Relaxed structures: Li2ZrN2

One point defect at a time was put into Li2ZrN2: Li vacancy; N vacancy; Zr vacancy. The perfect cell has 45 atoms. Its lattice was held, and the atoms relaxed.

Li2ZrN2 (P-3m1), relaxed in PBE (VASP):
{"group": "P-3m1", "cell": {"a": 3.287, "c": 5.468}, "sites": [["Li", "2d", "1/3", "2/3", 0.3823], ["N", "2d", "1/3", "2/3", 0.7773], ["Zr", "1a", 0, 0, 0]]}

A neutral Li vacancy in Li2ZrN2 (P-3m1), 45-atom cell, spin-polarized, relaxed in PBE (VASP):
{"group": "R3m", "cell": {"a": 9.861, "c": 16.403}, "sites": [["Li", "3a", 0, 0, 0.2395], ["Li", "3a", 0, 0, 0.5705], ["Li", "9b", 0.0977, 0.1954, 0.9744], ["Li", "9b", 0.1082, 0.5541, 0.9847], ["Li", "9b", 0.1102, 0.2203, 0.6516], ["Li", "18c", 0.0008, 0.3309, 0.2398], ["N", "3a", 0, 0, 0.042], ["N", "3a", 0, 0, 0.3698], ["N", "3a", 0, 0, 0.706], ["N", "9b", 0.1047, 0.5523, 0.5172], ["N", "9b", 0.1097, 0.5548, 0.8526], ["N", "9b", 0.1103, 0.5552, 0.1858], ["N", "18c", 0.0008, 0.3338, 0.7035], ["Zr", "9b", 0.2189, 0.1095, 0.7833], ["Zr", "9b", 0.2207, 0.4415, 0.109], ["Zr", "9b", 0.2216, 0.1108, 0.1105]]}

A neutral N vacancy in Li2ZrN2 (P-3m1), 45-atom cell, spin-polarized, relaxed in PBE (VASP):
{"group": "R3m", "cell": {"a": 9.861, "c": 16.403}, "sites": [["Li", "3a", 0, 0, 0.2365], ["Li", "3a", 0, 0, 0.5719], ["Li", "3a", 0, 0, 0.901], ["Li", "9b", 0.1016, 0.5508, 0.6493], ["Li", "9b", 0.1099, 0.2197, 0.3162], ["Li", "9b", 0.1111, 0.2222, 0.6506], ["Li", "18c", 0.0019, 0.3298, 0.5725], ["N", "3a", 0, 0, 0.3693], ["N", "3a", 0, 0, 0.7025], ["N", "9b", 0.1093, 0.5546, 0.5202], ["N", "9b", 0.1107, 0.2213, 0.1848], ["N", "9b", 0.1108, 0.2217, 0.5191], ["N", "18c", 0.0002, 0.3347, 0.3697], ["Zr", "9b", 0.2168, 0.4336, 0.7829], ["Zr", "9b", 0.2213, 0.4426, 0.442], ["Zr", "9b", 0.2214, 0.1107, 0.4446]]}

A neutral Zr vacancy in Li2ZrN2 (P-3m1), 45-atom cell, spin-polarized, relaxed in PBE (VASP):
{"group": "R-3m", "cell": {"a": 9.861, "c": 16.403}, "sites": [["Li", "18h", 0.0991, 0.1982, 0.116], ["Li", "18h", 0.0998, 0.5499, 0.1309], ["Li", "18h", 0.108, 0.216, 0.7949], ["N", "18h", 0.091, 0.5455, 0.5899], ["N", "18h", 0.1088, 0.5544, 0.258], ["N", "18h", 0.1091, 0.2182, 0.2599], ["Zr", "6c", 0, 0, 0.3366], ["Zr", "18f", 0, 0.3303, 0]]}
